Relaxed structures: SrZnSeTe

In SrZnSeTe, every Sr atom was replaced by Cd, Ba or Pb. Each began in the structure of SrZnSeTe, and the atoms and the lattice relaxed within its symmetry.

BaZnSeTe (R3m), held on the lattice of SrZnSeTe, relaxed in PBEsol (VASP):
{"group": "R3m", "cell": {"a": 4.222, "c": 20.651}, "sites": [["Ba", "3a", 0, 0, 0.0077], ["Se", "3a", 0, 0, 0.7655], ["Te", "3a", 0, 0, 0.2286], ["Zn", "3a", 0, 0, 0.4982]]}
